Relaxed structures from a DFT study of Si on O's site in Y2O3 (Ia-3)

They can include metastable forms and reference structures, such as a clean host or a free molecule. Learned potentials proposed many of the starting structures, and made any amorphous part.

A periodic cell (O47SiY32, charge +3, net moment 1 μB), relaxed in DD-RSH-CAM:
80
Lattice="0 0 -10.6087 0 10.6087 0 10.6087 0 0" pbc="T T T"
Y 5.286 0.036 -10.569
Y 7.922 2.349 -10.597
Y 0.016 5.309 -10.574
Y 2.815 8.239 -10.472
Y 0.07 0.109 -10.386
O 3.818 1.4 -9.564
O 6.838 3.929 -9.587
O 1.497 6.714 -9.567
O 9.166 9.284 -9.524
O 9.54 1.557 -9.246
O 1.082 3.833 -9.234
O 6.391 6.806 -9.241
O 4.3 9.124 -9.209
O 1.44 9.556 -9.171
O 6.689 1.068 -9.143
O 3.964 4.283 -9.145
O 9.245 6.39 -9.136
Y 5.336 2.699 -8.319
Y 0.009 7.937 -8.302
Y 3.055 0.027 -7.95
Y 8.274 0.025 -7.952
Y 2.356 5.334 -7.977
Y 7.643 5.321 -7.971
Y 0.023 2.715 -7.618
Y 5.347 7.95 -7.613
O 1.438 1.087 -6.779
O 9.259 4.265 -6.804
O 3.968 6.375 -6.801
O 6.711 9.565 -6.789
O 4.321 1.494 -6.739
O 6.393 3.845 -6.705
O 1.081 6.813 -6.7
O 9.572 9.125 -6.64
O 9.181 1.372 -6.369
O 1.534 3.956 -6.41
O 6.845 6.72 -6.364
O 3.837 9.244 -6.373
Y 0.088 10.585 -5.496
Y 5.305 0.016 -5.364
Y 2.823 2.463 -5.439
Y 0.046 5.288 -5.357
Y 7.986 3 -5.316
Y 5.365 5.34 -5.321
Y 2.702 7.614 -5.328
Y 7.921 8.289 -5.333
O 6.756 1.397 -4.279
O 3.914 3.965 -4.306
O 9.154 6.732 -4.269
O 1.496 9.258 -4.253
O 3.915 1.094 -3.879
O 9.596 3.851 -3.942
O 1.431 6.318 -3.855
O 4.282 6.797 -3.924
O 6.333 9.121 -3.938
O 6.737 4.272 -3.837
O 9.236 9.656 -3.588
Y 0.031 7.755 -3.056
Y 5.324 2.72 -3.035
Si 10.214 0.029 -2.676
Y 2.42 0.084 -2.696
Y 3.051 5.292 -2.678
Y 8.312 5.303 -2.661
Y 7.319 10.607 -2.65
Y 0.105 2.854 -2.331
Y 5.288 7.915 -2.294
O 0.432 9.566 -1.706
O 9.239 0.845 -1.618
O 1.422 4.35 -1.456
O 6.729 6.376 -1.497
O 3.777 9.535 -1.452
O 6.335 1.504 -1.379
O 4.295 3.843 -1.407
O 9.621 6.768 -1.391
O 1.482 1.441 -1.094
O 9.171 3.868 -1.085
O 3.854 6.689 -1.032
O 6.688 9.233 -1.031
Y 2.697 3.046 -0.007
Y 5.353 5.314 -0.011
Y 7.979 7.65 -0.011

A periodic cell (O47SiY32, charge +2), relaxed in DD-RSH-CAM:
80
Lattice="0 0 -10.6087 0 10.6087 0 10.6087 0 0" pbc="T T T"
Y 7.943 2.271 -10.606
Y 2.719 3.011 -10.551
Y 0.022 10.565 -10.599
Y 0.007 5.342 -10.533
O 3.837 1.374 -9.554
O 6.808 3.9 -9.569
O 1.54 6.691 -9.551
O 9.182 9.172 -9.624
O 9.589 1.464 -9.291
O 6.677 1.018 -9.19
O 6.362 6.766 -9.238
O 4.266 9.107 -9.237
O 3.958 4.265 -9.118
O 9.245 6.354 -9.086
O 1.406 9.554 -9.117
O 1.1 3.836 -9.047
Y 5.362 2.631 -8.334
Y 0.017 7.966 -8.33
Y 8.203 10.493 -8.077
Y 7.608 5.288 -7.961
Y 2.375 5.393 -8.042
Y 3.024 10.582 -7.961
Y 10.503 2.561 -7.598
Y 5.3 7.916 -7.624
O 9.218 4.256 -6.752
O 3.934 6.321 -6.755
O 6.662 9.487 -6.808
O 1.413 1.059 -6.721
O 4.359 1.435 -6.724
O 6.356 3.794 -6.69
O 1.105 6.756 -6.714
O 9.542 9.035 -6.717
O 8.851 1.24 -6.618
O 6.812 6.664 -6.36
O 3.83 9.205 -6.355
O 1.17 3.674 -5.749
Y 7.937 2.881 -5.384
Y 10.521 5.544 -5.359
Y 10.487 10.544 -5.439
Y 2.944 2.29 -5.343
Y 5.38 5.311 -5.281
Y 2.691 7.625 -5.28
Y 7.919 8.29 -5.306
Y 5.355 10.544 -5.319
Si 0.217 2.701 -4.698
O 6.788 1.342 -4.252
O 3.922 3.918 -4.285
O 1.466 9.341 -4.258
O 9.085 6.699 -4.207
O 9.848 3.824 -3.86
O 4.262 6.77 -3.909
O 6.358 9.099 -3.917
O 9.225 9.566 -3.858
O 3.905 1.04 -3.844
O 6.81 4.201 -3.819
O 1.365 6.421 -3.83
Y 5.37 2.649 -2.985
Y 0.007 8.006 -2.971
Y 2.991 5.285 -2.657
Y 8.326 5.317 -2.602
Y 2.382 10.552 -2.603
Y 7.631 10.593 -2.648
Y 5.33 7.924 -2.303
Y 0.04 2.7 -1.963
O 9.252 1.033 -1.467
O 6.722 6.323 -1.501
O 3.937 9.537 -1.511
O 6.366 1.461 -1.397
O 4.271 3.808 -1.392
O 9.592 6.786 -1.355
O 1.099 9.117 -1.382
O 1.421 4.297 -1.324
O 1.538 1.371 -1.064
O 3.839 6.664 -1.058
O 9.134 3.947 -0.983
O 6.797 9.204 -1.044
Y 5.334 5.29 -0.019
Y 7.964 7.59 -0.002
Y 2.693 8.289 -0.008
Y 5.307 10.594 -0.02

A periodic cell (O47SiY32, charge +1, net moment 1 μB), relaxed in DD-RSH-CAM:
80
Lattice="0 0 -10.6087 0 10.6087 0 10.6087 0 0" pbc="T T T"
Y 7.923 2.271 -10.577
Y 2.706 3.02 -10.561
Y 0 10.557 -10.575
Y 0.015 5.358 -10.539
O 3.829 1.375 -9.561
O 6.788 3.905 -9.553
O 1.494 6.707 -9.553
O 9.152 9.177 -9.61
O 9.581 1.468 -9.266
O 6.658 1.022 -9.174
O 1.048 3.811 -9.214
O 6.363 6.771 -9.242
O 4.256 9.113 -9.247
O 3.952 4.26 -9.132
O 9.231 6.357 -9.097
O 1.391 9.552 -9.11
Y 5.33 2.642 -8.33
Y 0.008 7.95 -8.319
Y 2.357 5.33 -7.984
Y 7.618 5.287 -7.959
Y 8.214 10.525 -8.05
Y 3.01 10.591 -7.964
Y 10.597 2.615 -7.577
Y 5.297 7.931 -7.63
O 3.941 6.357 -6.768
O 6.65 9.506 -6.795
O 1.407 1.02 -6.728
O 4.321 1.463 -6.724
O 6.357 3.794 -6.692
O 9.24 4.252 -6.75
O 1.073 6.827 -6.684
O 9.498 9.039 -6.728
O 8.898 1.259 -6.58
O 1.606 3.995 -6.438
O 6.798 6.661 -6.373
O 3.822 9.22 -6.365
Y 10.48 10.487 -5.467
Y 2.833 2.411 -5.436
Y 7.932 2.9 -5.381
Y 0.068 5.385 -5.377
Y 5.357 5.312 -5.294
Y 2.685 7.633 -5.297
Y 7.919 8.256 -5.306
Y 5.306 10.571 -5.309
Si 0.103 2.499 -4.476
O 6.764 1.352 -4.262
O 3.906 3.939 -4.277
O 9.142 6.626 -4.265
O 1.458 9.327 -4.265
O 3.838 1.076 -3.865
O 4.272 6.784 -3.921
O 6.345 9.105 -3.924
O 9.208 9.515 -3.865
O 9.727 3.717 -3.785
O 6.777 4.212 -3.831
O 1.401 6.381 -3.835
Y 5.327 2.645 -3.011
Y 0.003 7.961 -3.012
Y 3.005 5.289 -2.656
Y 7.626 10.599 -2.66
Y 8.319 5.308 -2.624
Y 2.353 10.562 -2.609
Y 5.317 7.936 -2.309
Y 0.003 2.704 -1.841
O 6.709 6.332 -1.514
O 3.917 9.551 -1.518
O 9.208 1.017 -1.413
O 6.346 1.466 -1.403
O 4.274 3.814 -1.395
O 1.421 4.324 -1.363
O 9.573 6.795 -1.388
O 1.071 9.107 -1.391
O 6.785 9.21 -1.051
O 1.528 1.357 -1.037
O 3.837 6.679 -1.049
O 9.082 3.972 -0.947
Y 5.328 5.294 -0.018
Y 7.96 7.59 -0.016
Y 2.662 8.287 -0.004
Y 5.292 10.602 -0.03

A periodic cell (O47SiY32), relaxed in DD-RSH-CAM:
80
Lattice="0 0 -10.6087 0 10.6087 0 10.6087 0 0" pbc="T T T"
Y 7.923 2.265 -10.555
Y 2.697 3.02 -10.571
Y 10.604 10.548 -10.561
Y 0.009 5.346 -10.541
O 3.823 1.376 -9.555
O 1.475 6.724 -9.575
O 9.149 9.173 -9.591
O 6.79 3.905 -9.537
O 6.653 1.018 -9.158
O 9.588 1.462 -9.242
O 1.046 3.808 -9.246
O 3.968 4.26 -9.155
O 6.366 6.769 -9.242
O 4.259 9.109 -9.246
O 9.226 6.356 -9.096
O 1.393 9.543 -9.099
Y 5.327 2.644 -8.311
Y 0.003 7.934 -8.291
Y 2.394 5.365 -8.023
Y 8.222 10.528 -8.026
Y 7.628 5.282 -7.942
Y 3.015 10.589 -7.946
Y 0.017 2.628 -7.555
Y 5.314 7.939 -7.626
O 9.256 4.26 -6.758
O 3.964 6.373 -6.78
O 6.656 9.51 -6.783
O 1.409 1.003 -6.733
O 4.317 1.457 -6.72
O 6.376 3.791 -6.68
O 1.088 6.807 -6.679
O 9.496 9.051 -6.712
O 8.916 1.266 -6.565
O 1.731 4.003 -6.573
O 6.804 6.66 -6.368
O 3.826 9.214 -6.358
Y 2.785 2.458 -5.436
Y 10.476 10.524 -5.416
Y 7.99 2.89 -5.335
Y 0.139 5.25 -5.335
Y 5.361 5.305 -5.295
Y 2.681 7.618 -5.302
Y 7.937 8.241 -5.298
Y 5.301 10.581 -5.305
Si 0.133 2.521 -4.451
O 6.763 1.35 -4.252
O 3.915 3.942 -4.278
O 9.164 6.614 -4.268
O 1.461 9.308 -4.26
O 3.841 1.072 -3.856
O 4.276 6.781 -3.915
O 6.347 9.107 -3.917
O 9.647 3.743 -3.753
O 6.757 4.219 -3.825
O 1.419 6.376 -3.825
O 9.199 9.479 -3.845
Y 5.321 2.64 -3.013
Y 0.003 7.939 -3.014
Y 2.994 5.264 -2.659
Y 7.645 10.607 -2.657
Y 8.329 5.293 -2.639
Y 2.327 10.58 -2.619
Y 5.316 7.938 -2.307
Y 10.586 2.679 -1.865
O 6.709 6.339 -1.512
O 3.908 9.559 -1.518
O 9.187 0.998 -1.36
O 6.342 1.467 -1.394
O 4.277 3.811 -1.399
O 1.413 4.322 -1.361
O 9.567 6.79 -1.385
O 1.07 9.106 -1.387
O 1.513 1.353 -1.019
O 3.837 6.674 -1.046
O 6.784 9.215 -1.046
O 9.068 3.965 -0.928
Y 5.341 5.288 -0.024
Y 7.962 7.592 -0.012
Y 2.658 8.291 -0.007
Y 5.289 10.604 -0.024

A periodic cell (O47SiY32, charge -1, net moment 1 μB), relaxed in DD-RSH-CAM:
80
Lattice="0 0 -10.6087 0 10.6087 0 10.6087 0 0" pbc="T T T"
Y 7.907 2.273 -10.552
Y 2.681 3.026 -10.569
Y 10.604 10.563 -10.568
Y 10.605 5.368 -10.538
O 3.832 1.38 -9.575
O 1.473 6.728 -9.577
O 9.146 9.185 -9.589
O 6.773 3.908 -9.529
O 4.271 9.094 -9.272
O 6.648 1.018 -9.159
O 9.57 1.474 -9.243
O 1.029 3.822 -9.245
O 6.363 6.763 -9.235
O 3.955 4.259 -9.147
O 9.22 6.37 -9.085
O 1.4 9.524 -9.135
Y 5.326 2.644 -8.301
Y 0.008 7.942 -8.283
Y 2.369 5.362 -8.012
Y 8.236 10.546 -8.017
Y 3.03 10.58 -7.981
Y 7.633 5.273 -7.927
Y 0.023 2.624 -7.566
Y 5.314 7.933 -7.626
O 1.41 0.984 -6.907
O 3.963 6.36 -6.789
O 6.663 9.512 -6.796
O 4.325 1.426 -6.736
O 6.384 3.786 -6.674
O 9.263 4.252 -6.744
O 1.087 6.795 -6.677
O 9.503 9.065 -6.727
O 8.943 1.284 -6.551
O 1.699 3.989 -6.571
O 6.804 6.661 -6.37
O 3.831 9.202 -6.369
Y 2.746 2.406 -5.441
Y 10.534 10.567 -5.418
Y 8.052 2.9 -5.278
Y 0.14 5.182 -5.276
Y 5.356 5.288 -5.299
Y 2.674 7.609 -5.305
Y 7.958 8.252 -5.307
Y 5.307 10.581 -5.31
O 6.771 1.354 -4.256
Si 0.27 2.414 -4.346
O 3.912 3.927 -4.29
O 9.163 6.645 -4.269
O 1.471 9.267 -4.277
O 3.887 1.056 -3.857
O 4.273 6.77 -3.922
O 6.358 9.104 -3.924
O 9.21 9.491 -3.857
O 6.725 4.235 -3.815
O 1.421 6.375 -3.819
O 9.552 3.834 -3.746
Y 5.317 2.64 -3.026
Y 0.003 7.948 -3.029
Y 2.284 0.025 -2.673
Y 7.665 0.012 -2.673
Y 2.978 5.237 -2.678
Y 8.31 5.319 -2.646
Y 5.3 7.947 -2.319
Y 10.551 2.722 -1.843
O 6.682 6.362 -1.495
O 3.895 9.571 -1.537
O 6.341 1.474 -1.398
O 4.268 3.805 -1.395
O 9.558 6.816 -1.378
O 1.052 9.134 -1.407
O 9.17 1.007 -1.343
O 1.406 4.352 -1.336
O 3.823 6.673 -1.058
O 6.784 9.224 -1.057
O 1.495 1.377 -1.004
O 9.026 4.005 -0.901
Y 5.325 5.296 -0.022
Y 7.95 7.603 -0.007
Y 2.649 8.3 -0.038
Y 5.286 10.606 -0.048

A periodic cell (O47SiY32, charge -2), relaxed in DD-RSH-CAM:
80
Lattice="0 0 -10.6087 0 10.6087 0 10.6087 0 0" pbc="T T T"
Y 7.914 2.286 -10.553
Y 2.641 3.022 -10.568
Y 5.295 5.306 -10.608
Y 7.936 7.618 -10.589
Y 0.003 10.603 -10.585
Y 10.586 5.366 -10.534
O 3.841 1.379 -9.598
O 1.469 6.722 -9.585
O 9.141 9.204 -9.591
O 6.763 3.913 -9.52
O 4.287 9.074 -9.287
O 6.657 1.021 -9.159
O 9.553 1.483 -9.23
O 1.014 3.836 -9.225
O 6.362 6.75 -9.209
O 1.406 9.509 -9.167
O 3.935 4.252 -9.129
O 9.214 6.371 -9.066
Y 5.335 2.643 -8.311
Y 0.016 7.937 -8.294
Y 2.337 5.358 -7.993
Y 3.057 10.558 -8.014
Y 8.253 10.563 -8.007
Y 7.642 5.252 -7.901
Y 0.044 2.598 -7.55
Y 5.316 7.92 -7.615
O 1.429 0.95 -7.045
O 4.382 1.375 -6.774
O 3.964 6.341 -6.792
O 9.496 9.041 -6.756
O 6.674 9.504 -6.807
O 6.389 3.776 -6.665
O 9.28 4.221 -6.702
O 1.087 6.794 -6.679
O 8.989 1.276 -6.511
O 1.682 3.978 -6.538
O 6.812 6.651 -6.361
O 3.84 9.182 -6.367
Y 2.845 2.404 -5.511
Y 10.596 10.508 -5.464
Y 5.364 5.273 -5.291
Y 2.666 7.58 -5.307
Y 7.976 8.253 -5.309
Y 5.332 10.568 -5.307
Y 8.126 2.905 -5.192
Y 0.126 5.074 -5.161
Si 0.59 2.111 -4.278
O 3.924 3.922 -4.298
O 9.154 6.691 -4.25
O 1.482 9.211 -4.292
O 6.807 1.35 -4.238
O 3.962 1.033 -3.872
O 4.273 6.76 -3.919
O 6.368 9.088 -3.924
O 9.219 9.494 -3.872
O 6.669 4.255 -3.781
O 1.418 6.349 -3.801
O 9.387 3.998 -3.698
Y 5.322 2.634 -3.02
Y 0.005 7.952 -3.034
Y 7.683 0.007 -2.675
Y 2.252 0.084 -2.732
Y 2.975 5.213 -2.678
Y 8.25 5.392 -2.622
Y 5.275 7.96 -2.316
Y 10.489 2.793 -1.934
O 3.9 9.577 -1.533
O 6.344 1.48 -1.391
O 4.253 3.797 -1.383
O 6.625 6.405 -1.442
O 9.54 6.854 -1.351
O 1.04 9.163 -1.423
O 9.156 1.038 -1.349
O 1.382 4.372 -1.329
O 3.797 6.668 -1.061
O 6.791 9.233 -1.058
O 1.454 1.418 -0.991
O 8.988 4.044 -0.876
Y 5.29 -0.001 -0.064
Y 2.634 8.313 -0.063

A periodic cell (O47SiY32, charge +3, atomic moments summing to 0.5 μB), relaxed in r2SCAN:
80
Lattice="0 0 -10.6087 0 10.6087 0 10.6087 0 0" pbc="T T T"
Y 7.922 2.301 -10.591
Y 0.032 10.571 -10.584
O 3.836 1.399 -9.605
O 6.808 3.932 -9.592
O 1.5 6.735 -9.624
O 9.108 9.225 -9.589
O 6.368 6.811 -9.275
O 4.292 9.137 -9.272
O 1.098 3.879 -9.236
O 3.97 4.304 -9.205
O 6.689 1.033 -9.138
O 9.547 1.469 -9.105
O 9.247 6.367 -9.133
O 1.395 9.571 -9.103
Y 5.295 2.677 -8.354
Y 0.021 7.95 -8.351
Y 2.458 5.426 -8.11
Y 8.254 10.509 -8.075
Y 3.044 0.009 -8.002
Y 7.619 5.329 -8.007
Y 0.089 2.703 -7.737
Y 5.339 7.983 -7.662
O 1.438 1.094 -6.8
O 9.256 4.248 -6.813
O 3.966 6.401 -6.842
O 6.709 9.581 -6.799
O 4.353 1.468 -6.721
O 6.301 3.857 -6.738
O 1.086 6.787 -6.74
O 9.559 9.147 -6.737
O 6.828 6.697 -6.381
O 3.817 9.238 -6.381
O 9.535 1.664 -5.766
Y 2.841 2.352 -5.415
Y 7.744 3.043 -5.35
Y 10.583 5.48 -5.399
Y 0.134 10.366 -5.389
Y 5.296 5.365 -5.343
Y 2.713 7.613 -5.327
Y 7.942 8.299 -5.308
Y 5.3 10.57 -5.31
Si 0.025 2.665 -4.936
O 6.775 1.383 -4.317
O 3.833 3.957 -4.3
O 9.116 6.635 -4.273
O 1.579 9.233 -4.23
O 4.271 6.816 -3.951
O 3.865 1.09 -3.864
O 0.857 1.597 -3.938
O 9.633 3.587 -3.935
O 1.366 6.349 -3.872
O 6.388 9.127 -3.939
O 9.3 9.537 -3.856
O 6.719 4.27 -3.847
Y 5.3 2.66 -3.002
Y 0.029 7.947 -2.964
Y 7.664 0.014 -2.682
Y 2.994 5.321 -2.678
Y 2.347 -0.001 -2.619
Y 8.289 5.321 -2.624
Y 5.322 7.974 -2.34
Y 0 2.649 -2.025
O 1.393 4.286 -1.47
O 6.714 6.36 -1.55
O 3.937 9.596 -1.541
O 9.237 1.022 -1.399
O 6.375 1.51 -1.419
O 4.275 3.831 -1.428
O 9.569 6.797 -1.401
O 1.058 9.135 -1.376
O 3.833 6.702 -1.078
O 6.82 9.251 -1.084
O 1.512 1.377 -1.019
O 9.115 3.94 -1.023
Y 5.343 5.322 -0.061
Y 5.322 0.013 -0.048
Y 2.72 3.028 -0.022
Y 0.017 5.365 -0.005
Y 7.951 7.624 -0.042
Y 2.697 8.319 -0.029
